Relaxed structures: Zn2TiO4

In Zn2TiO4, one Zn atom in 8 (6-fold site) was replaced by Cu or Ag. All runs used one cell of 28 atoms, in which the atoms and the lattice relaxed.

Cu substituting for Zn (6-fold site) in Zn2TiO4 (P4322), 1 in 8, spin-polarized, relaxed in HSE06:
28
Lattice="6.0122 -0.048 -0.0045 -0.048 6.0085 -0.0044 -0.0062 -0.0059 8.3676" pbc="T T T"
O 1.727 0.038 0
O 4.501 0.211 0.02
Cu -0.011 1.518 0.02
O 1.495 2.804 0.113
Zn 4.455 4.51 1.036
O 2.883 1.592 1.932
O 0.129 1.559 2.051
Ti 1.411 2.976 2.101
O 0.122 4.372 2.066
Zn 1.407 5.978 2.071
O 2.866 4.374 2.224
Zn 4.465 1.501 3.119
O 1.553 3.052 4.018
Zn 5.969 4.473 4.17
Ti 2.983 4.551 4.171
O 1.555 5.817 4.173
O 4.373 5.82 4.155
O 4.375 3.067 4.321
Zn 1.493 1.48 5.239
O 3.055 4.375 6.096
Zn 4.568 -0.03 6.279
O 5.847 1.579 6.324
Ti 4.528 2.976 6.306
O 5.81 4.377 6.269
O 3.091 1.536 6.409
Zn 1.482 4.408 7.301
O 4.255 2.979 8.178
Ti 2.971 1.378 8.353

Cu substituting for Zn (6-fold site) in Zn2TiO4 (P4322), 1 in 8, spin-polarized, relaxed in PBEsol:
28
Lattice="5.9921 -0.0474 -0.0096 -0.0474 5.9975 -0.0025 -0.0133 -0.0033 8.3234" pbc="T T T"
O 1.721 0.016 0.004
O 4.499 0.203 0.013
Cu -0.008 1.522 0.019
O 1.491 2.808 0.095
Zn 4.437 4.514 1.032
O 2.874 1.589 1.934
O 0.11 1.545 2.034
Ti 1.403 2.973 2.089
O 0.103 4.372 2.059
Zn 1.39 5.968 2.057
O 2.855 4.367 2.197
Zn 4.448 1.5 3.102
O 1.543 3.04 4.009
Ti 2.978 4.543 4.147
Zn 5.948 4.464 4.146
O 1.537 5.817 4.143
O 4.368 5.827 4.136
O 4.361 3.06 4.284
Zn 1.485 1.472 5.207
O 3.033 4.367 6.072
Zn 4.554 -0.028 6.241
O 5.797 4.381 6.228
O 5.843 1.568 6.291
Ti 4.51 2.969 6.284
O 3.077 1.529 6.358
Zn 1.47 4.403 7.257
O 4.22 2.992 8.149
Ti 2.949 1.377 8.308

Cu substituting for Zn (6-fold site) in Zn2TiO4 (P4322), 1 in 8, spin-polarized, relaxed in r2SCAN:
28
Lattice="6.0042 -0.0492 -0.0067 -0.0492 6.0043 -0.0034 -0.0093 -0.0046 8.3507" pbc="T T T"
O 1.717 0.021 0.006
O 4.506 0.197 0.013
Cu -0.009 1.512 0.019
O 1.487 2.805 0.1
Zn 4.445 4.509 1.036
O 2.878 1.583 1.939
O 0.114 1.546 2.045
Ti 1.402 2.972 2.098
O 0.105 4.376 2.068
Zn 1.393 5.972 2.063
O 2.859 4.377 2.208
Zn 4.457 1.501 3.114
O 1.541 3.05 4.023
Zn 5.959 4.474 4.161
Ti 2.978 4.554 4.162
O 1.541 5.825 4.157
O 4.377 5.83 4.152
O 4.374 3.066 4.301
Zn 1.491 1.477 5.225
O 3.046 4.379 6.094
Zn 4.568 -0.029 6.263
O 5.851 1.569 6.309
Ti 4.526 2.974 6.297
O 5.812 4.384 6.25
O 3.086 1.526 6.383
Zn 1.478 4.404 7.284
O 4.244 2.983 8.174
Ti 2.963 1.373 8.335

Ag substituting for Zn (6-fold site) in Zn2TiO4 (P4322), 1 in 8, spin-polarized, relaxed in HSE06:
28
Lattice="6.0313 0 0.0345 0 6.0071 0 0.0483 0 8.5364" pbc="T T T"
O 1.652 0.112 0.04
Ag 0 1.496 0
Ti 3.016 1.471 0.017
O 1.638 2.928 0.198
Zn 4.517 4.473 1.12
O 2.977 1.613 1.972
O 0.176 4.382 2.14
Zn 1.515 5.976 2.145
Ti 1.461 2.973 2.229
O 2.947 4.424 2.327
O 0.27 1.59 2.414
Zn 4.516 1.528 3.263
O 1.659 3.131 4.142
Zn 0.024 4.58 4.268
Ti 3.04 4.6 4.285
O 1.636 5.851 4.289
O 4.444 5.851 4.282
O 4.421 3.131 4.429
Zn 1.564 1.528 5.308
O 5.81 1.59 6.157
O 3.132 4.424 6.244
Ti 4.619 2.973 6.342
O 5.904 4.382 6.431
Zn 4.565 5.976 6.426
O 3.103 1.613 6.599
Zn 1.562 4.473 7.451
O 4.442 2.928 8.373
O 4.427 0.112 8.531

Ag substituting for Zn (6-fold site) in Zn2TiO4 (P4322), 1 in 8, spin-polarized, relaxed in PBEsol:
28
Lattice="6.0036 0 0.026 0 5.9941 0 0.0363 0 8.5016" pbc="T T T"
O 1.65 0.093 0.037
Ag 0 1.494 0
Ti 3.002 1.48 0.013
O 1.642 2.945 0.181
Zn 4.488 4.468 1.113
O 2.961 1.607 1.972
O 0.154 4.378 2.131
Zn 1.495 5.957 2.126
Ti 1.444 2.962 2.219
O 2.93 4.416 2.307
O 0.248 1.57 2.403
Zn 4.484 1.522 3.243
O 1.642 3.118 4.137
Zn 0.018 4.565 4.251
Ti 3.02 4.598 4.264
O 1.608 5.851 4.262
O 4.431 5.851 4.265
O 4.398 3.118 4.39
Zn 1.555 1.522 5.285
O 5.792 1.57 6.125
O 3.11 4.416 6.221
Ti 4.596 2.962 6.309
O 5.886 4.378 6.397
Zn 4.545 5.957 6.401
O 3.078 1.607 6.555
Zn 1.552 4.468 7.414
O 4.398 2.945 8.346
O 4.389 0.093 8.491

Ag substituting for Zn (6-fold site) in Zn2TiO4 (P4322), 1 in 8, spin-polarized, relaxed in r2SCAN:
28
Lattice="6.0343 0 0.0343 0 6.0032 0 0.0481 0 8.5085" pbc="T T T"
O 1.655 0.092 0.045
Ag 0 1.49 0
Ti 3.017 1.47 0.017
O 1.642 2.938 0.19
Zn 4.517 4.47 1.119
O 2.977 1.605 1.98
O 0.161 4.387 2.138
Zn 1.505 5.969 2.134
Ti 1.454 2.969 2.225
O 2.946 4.428 2.308
O 0.258 1.575 2.408
Zn 4.513 1.527 3.249
O 1.653 3.13 4.145
Zn 0.024 4.584 4.254
Ti 3.041 4.607 4.271
O 1.626 5.859 4.269
O 4.456 5.859 4.273
O 4.429 3.13 4.398
Zn 1.569 1.527 5.294
O 5.825 1.575 6.135
O 3.136 4.428 6.235
Ti 4.628 2.969 6.318
O 5.921 4.387 6.405
Zn 4.577 5.969 6.409
O 3.105 1.605 6.563
Zn 1.565 4.47 7.424
O 4.44 2.938 8.353
O 4.428 0.092 8.498
